Pb3Zn2Sn3S8 (Cm)

Pb3Zn2Sn3S8 was built from Pb3Cd2Sn3S8 (Cm; itself made from Pb3CdSe4 by substitution) by replacing Cd by Zn.

Method
PBEsol: plane-wave DFT (VASP), gave the structure
HSE06: hybrid DFT (VASP), at the PBEsol geometry
PET-OMAD-S: machine-learned potential, relaxed for itself

Computing times, on virtual CPUs of a shared AMD EPYC server
Method | k-points | One run
PBEsol (VASP) | 6×3×6 | 4.3 min on 4 CPUs
r2SCAN (VASP) | 6×3×6 | 4.2 min on 8 CPUs
HSE06 (VASP) | 3×2×3 | 8.4 min on 16 CPUs
PET-OMAD-S | n/a | under 1 s on 1 CPU
One run is the wall time to compute the 16-atom cell from scratch, at fixed geometry with those k-points, plus any analysis of its bands, orbitals and charges, which differs between methods.

A machine-learned potential finds that this structure, once disturbed, distorts and gains at least 57 meV per atom. Spin-orbit coupling is left out of the properties listed below, though the crystal holds Pb. The formation energy's elemental references include the S8 molecule.

Structure
The crystal is monoclinic (Cm). Its primitive cell in POSCAR format:
Pb3Zn2Sn3S8
1.0
0 3.8863 0
-0.72 0 7.0098
13.3265 -1.9432 -0.1503
S Zn Sn Pb
8 2 3 3
Direct
0.3159 0.4518 0.6317
0.9439 0.3578 0.8877
0.5434 0.1609 0.0867
0.1847 0.0656 0.3693
0.8154 0.9701 0.6308
0.4441 0.8498 0.8882
0.045 0.6602 0.0899
0.6818 0.5627 0.3635
0.0041 0.953 0.0081
0.5045 0.4581 0.009
0.7551 0.2569 0.5103
0.385 0.1389 0.77
0.884 0.6366 0.7681
0.1194 0.3586 0.2387
0.6207 0.8631 0.2414
0.2533 0.7558 0.5066

Stability
At 0 K, PET-OMAD-S finds a vibration that is very soft or unstable.

Properties
Method | Band gap (eV) | Formation energy (eV/atom) | Volume per atom (Å³)
PBEsol | 0.00 | −0.473 | 22.66
HSE06 | 0.14 | n/a | n/a
PET-OMAD-S | n/a | −0.491 | 22.51

It has no band gap in PBEsol.